Crystal record: Mg3IrCu2 (P-3m1)

The starting structure is a calculated one from the Alexandria database (agm005713487).

r2SCAN: meta-GGA DFT (our DFT code), gave the structure
PBEsol: plane-wave DFT (our DFT code), relaxed for itself
SevenNet-l3i5: machine-learned potential, relaxed for itself

Computing times, on virtual CPUs of a shared AMD EPYC server
Method | k-points | One run
r2SCAN (our DFT code) | 8×8×3 | 48 s on 1 CPU
r2SCAN (VASP) | 8×8×3 | not given
PBEsol (our DFT code) | 8×8×3 | 29 s on 1 CPU
TM (VASP) | 8×8×3 | not given
r2SCAN+SOC (our DFT code) | 8×8×3 | 74 s on 2 CPUs
HSE06 (our DFT code) | 8×8×3 | 37 s on 8 CPUs
SevenNet-l3i5 | n/a | under 1 s on 1 CPU
One run is the wall time to compute the 12-atom cell from scratch, at fixed geometry with those k-points, plus any analysis of its bands, orbitals and charges, which differs between methods.

The density of states is a broadened average over interpolated bands, and can be 20% or more from the value at the Fermi level itself.

data_Mg3IrCu2
_symmetry_space_group_name_H-M 'P-3m1'
_symmetry_Int_Tables_number 164
_cell_length_a 4.386
_cell_length_b 4.386
_cell_length_c 10.771
_cell_angle_alpha 90
_cell_angle_beta 90
_cell_angle_gamma 120
loop_
_atom_site_label
_atom_site_fract_x
_atom_site_fract_y
_atom_site_fract_z
Mg1 0 0 0.2473
Mg2 0.3333 0.6667 0.0817
Mg3 0.6667 0.3333 0.4165
Cu1 0 0 0
Cu2 0 0 0.5
Cu3 0.3333 0.6667 0.3254
Ir1 0.6667 0.3333 0.1685

Property | r2SCAN | PBEsol | SevenNet-l3i5
Formation energy (eV/atom) | −0.191 | −0.145 | −0.203
Volume per atom (Å³) | 14.95 | 14.85 | 15.34
Bulk modulus (GPa) | n/a | 98 | 98
Density of states within 0.4 eV of E_F (states/eV per atom) | 0.30 | 0.32 | n/a
Highest phonon at Γ (cm⁻¹) | n/a | 320 | 296

It has no band gap in r2SCAN. It has none in HSE06 either.

At 0 K, PBEsol finds no imaginary vibration at the zone centre.